Monoclinic La2ZnCdSi2 from first principles

This crystal was derived from LaZnSi (I41md) by making a 2 + 2 superlattice of Zn and Cd (110) planes (on the ordered crystal's own axes).

Method
The geometry is from r2SCAN (VASP, 450 eV cutoff) under symmetry constraints. Values from PBEsol (VASP) and the machine-learned potential PET-MAD-S 1.6 follow a separate relaxation.

Computing times, on virtual CPUs of a shared Intel Xeon server
Method | k-points | One run
r2SCAN (VASP) | 5×5×5 | 6.5 min on 16 CPUs
PBEsol (VASP) | 5×5×5 | 3.3 min on 4 CPUs
PET-MAD-S 1.6 | n/a | under 1 s on 1 CPU
One run is the wall time to compute the 12-atom cell from scratch, at fixed geometry with those k-points, plus any analysis of its bands, orbitals and charges, which differs between methods.

The density of states is a broadened average over interpolated bands, and can be 20% or more from the value at the Fermi level itself.

Structure
The crystal is monoclinic (Pc). Its primitive cell in POSCAR format:
La2ZnCdSi2
1.0
-2.3315 5.7092 0
0 0 6.1637
8.1245 0.0178 0
Si Cd Zn La
4 2 2 4
Direct
0.5982 0.9863 0.174
0.0697 0.5109 0.1588
0.5982 0.2637 0.674
0.0697 0.7391 0.6588
0.4088 0.0031 0.8318
0.4088 0.2469 0.3318
0.9259 0.4992 0.8365
0.9259 0.7508 0.3365
0.9955 0.9994 0.9995
0.5022 0.5022 0.9999
0.9955 0.2506 0.4995
0.5022 0.7478 0.4999

Properties
Property | r2SCAN | PBEsol | PET-MAD-S 1.6
Formation energy (eV/atom) | −0.636 | −0.578 | −0.632
Volume per atom (Å³) | 23.85 | 23.00 | 23.90
Bulk modulus (GPa) | n/a | n/a | 66
Density of states within 0.4 eV of E_F (states/eV per atom) | 0.56 | 0.63 | n/a

It has no band gap in r2SCAN. r2SCAN in the program GPAW has no result, as it didn't converge within the allowed steps. PBEsol in the program GPAW has no result, as it didn't converge within the allowed steps.

Stability
At 0 K, PET-MAD-S 1.6 finds no imaginary vibration in a supercell of 48 atoms.